Computed properties of Pb5Ge2Sn3 (Imm2)

Pb5Ge2Sn3 was built from Si5Ge2Sn3 (Imm2; itself made from Si by substitution) by replacing Si by Pb.

VASP relaxed the cell in r2SCAN, with PBE PAW potentials (Ge_d, Sn_d, Pb_d), a 500 eV cutoff, Gaussian smearing of 0.1 eV. A copy was also relaxed with PBEsol (VASP), the machine-learned potential PET-MAD-S 1.6 and N12 (VASP).

Computing times, on virtual CPUs of a shared Intel Xeon server
Method | k-points | One run
r2SCAN (VASP) | 6×6×6 | 2.8 min on 16 CPUs
PBEsol (VASP) | 6×6×6 | 1.7 min on 12 CPUs
N12 (VASP) | 6×6×6 | 2.8 min on 8 CPUs
HSE06 (VASP) | 3×3×3 | 8.9 min on 16 CPUs
PET-MAD-S 1.6 | n/a | under 1 s on 1 CPU
One run is the wall time to compute the 10-atom cell from scratch, at fixed geometry with those k-points, plus any analysis of its bands, orbitals and charges, which differs between methods.

N12 is a nonseparable gradient functional of the Minnesota family, fitted to molecules and solids. The density of states is a broadened average over interpolated bands, and can be 20% or more from the value at the Fermi level itself.

The crystal is orthorhombic (Imm2). Its primitive cell in POSCAR format:
Pb5Ge2Sn3
1.0
0 -4.6505 0
-4.6229 0 0
2.3115 -2.3252 -16.689
Pb Ge Sn
5 2 3
Direct
0.8983 0.1017 0.2033
0.2494 0.2506 0.5012
0.3062 0.6938 0.3876
0.6949 0.3051 0.6103
0.5027 0.4973 0.9946
0.8519 0.6481 0.2962
0.0986 0.9014 0.8028
0.642 0.858 0.7161
0.0552 0.4448 0.8897
0.4509 0.0491 0.0983

At 0 K, PET-MAD-S 1.6 finds no imaginary vibration in a supercell of 40 atoms. In r2SCAN it is unstable against its elements.

Method | Formation energy (eV/atom) | Volume per atom (Å³) | Bulk modulus (GPa) | Density of states at E_F (states/eV per atom)
r2SCAN | 0.169 | 35.88 | n/a | 0.19
PBEsol | 0.230 | 35.37 | n/a | 0.21
PET-MAD-S 1.6 | 0.159 | 35.81 | 40 | n/a
N12 | 0.284 | 36.35 | n/a | 0.23

It has no band gap in r2SCAN, and the states at the Fermi level are mainly Pb p and Sn p.